MgLaLuS4 (I4mm)

This crystal was derived from MgLaLuO4 (I4mm; itself made from MgLa2O4 by substitution) by replacing O by S.

Method
VASP relaxed the cell in PBEsol, with PBE PAW potentials (Mg, S, La, Lu), a 520 eV cutoff, Gaussian smearing of 0.02 eV, at least 30 steps in each loop of a response to a field. That geometry also served for the hybrid HSE06@PBE (GPAW). A copy was also relaxed with the machine-learned potential MACE-MPA-0.

Computing times, on virtual CPUs of a shared server
Method | k-points | One run
PBEsol (VASP) | 6×6×6 | not given
r2SCAN+rVV10 (VASP) | 6×6×6 | not given
HSE06@PBE (GPAW) | 3×3×3 | 3.1 min on 4 CPUs
MACE-MPA-0 | n/a | under 1 s on 1 CPU
One run is the wall time to compute the 7-atom cell from scratch, at fixed geometry with those k-points, plus any analysis of its bands, orbitals and charges, which differs between methods.

A machine-learned potential finds that this structure, once disturbed, distorts and gains at least 212 meV per atom. The HSE06@PBE k-mesh misses a band edge, which was reached by a step of 0.24 eV along the PBEsol bands. The formation energy's elemental references include the S8 molecule.

Structure
{"space_group": "I4mm (No. 107)", "abc_angstrom": [4.607, 4.607, 14.16], "angles": [90, 90, 90], "sites": [["S", "4b", 0, 0.5, 0.4896], ["S", "2a", 0, 0, 0.1873], ["S", "2a", 0, 0, 0.8213], ["Mg", "2a", 0, 0, 0.008], ["La", "2a", 0, 0, 0.6341], ["Lu", "2a", 0, 0, 0.3702]]}

Stability
At 0 K, MACE-MPA-0 finds it unstable, with imaginary vibration at the zone centre (down to 110i cm⁻¹).

Properties
Method | Band gap (eV) | Formation energy (eV/atom) | Volume per atom (Å³) | Harmonic-mean electron mass (m_e)
PBEsol | 1.60 | −1.658 | 21.46 | 0.698
HSE06@PBE | 2.88 | n/a | n/a | n/a
MACE-MPA-0 | n/a | −1.622 | 22.25 | n/a

In PBEsol the gap is indirect; the valence edge is mainly S p; the conduction edge is mainly Lu d, La f and La d. r2SCAN+rVV10 in the program VASP disagrees on the harmonic-mean electron mass, giving 0.517 m_e.